Computed properties of Fe6InSi (P-6m2)

This crystal was built from Fe6GaGe (P-6m2) by replacing Ge by Si, then replacing Ga by In.

How was it computed?
The geometry is from PBEsol (VASP, 450 eV cutoff) under symmetry constraints. Values from the machine-learned potential PET-OMat-S follow a separate relaxation.

Computing times, on virtual CPUs of a shared Intel Xeon server
Method | k-points | One run
PBEsol (VASP) | 9×9×10 | not given
MS2 (GPAW) | 9×9×10 | 3.7 min on 8 CPUs
r2SCAN-L (VASP) | 9×9×10 | not given
PET-OMat-S | n/a | under 1 s on 1 CPU
PBEsol+DMFT (w2dynamics) | 12×12×12 | not given
One run is the wall time to compute the 8-atom cell from scratch, at fixed geometry with those k-points, plus any analysis of its bands, orbitals and charges, which differs between methods. DMFT's k-points and times are for primitive cells, which can have fewer atoms, and one run covers its bands and all the iterations of its loop.

The anisotropy is the energy with the spins across an axis, as a mean over such directions, less that with them along it. Here that axis is the crystal's main axis of symmetry. It is the spin-orbit part alone, with no dipolar or shape energy, for a perfectly ordered crystal at 0 K, from the magnetic force theorem on a finer k-mesh than the one listed (in the first method, 14×14×16). In tests on 17 metals, PBEsol gave the measured sign for 16, but came within a factor of two for only 10. Bulk Fe6InSi was computed with parallel spins. At its relaxed geometry under PBEsol, the lower of two antiparallel starts ends about 60 meV per magnetic atom higher, and no other order was tried.

Where are the atoms?
The crystal is hexagonal (P-6m2). Its primitive cell in fractional coordinates:
a, b, c = 5.184, 5.184, 4.143 Å; α, β, γ = 90°, 90°, 120°
Fe 0.5026 0.4974 0
Fe 0.9947 0.4974 0
Fe 0.5026 0.0053 0
Fe 0.8199 0.1801 0.5
Fe 0.3602 0.1801 0.5
Fe 0.8199 0.6398 0.5
In 0 0 0
Si 0.3333 0.6667 0.5

What does the calculation predict?
Formation energy (eV/atom): PBEsol gives −0.040, PET-OMat-S gives 0.001
Spin moment per atom (μB): PBEsol gives 1.59
Volume per atom (Å³): PBEsol gives 12.05, PET-OMat-S gives 12.61
Magnetocrystalline anisotropy (positive for an easy axis), in meV/atom: PBEsol gives −0.083

It has no band gap in PBEsol, and the states at the Fermi level are mainly Fe d. Dynamical mean-field theory (PBEsol+DMFT in w2dynamics; U = 6.6 eV and J = 0.82 eV on Fe d) describes the paramagnet at 600 K. Such results depend on U and J. The paramagnet is a metal whose quasiparticles are damped, so its mass enhancement is rough. It has a mass enhancement of 3.9 and unscreened d moments of up to 1.5 μB.

What is known of its stability?
At 0 K, PET-OMat-S finds no imaginary vibration in a supercell of 64 atoms.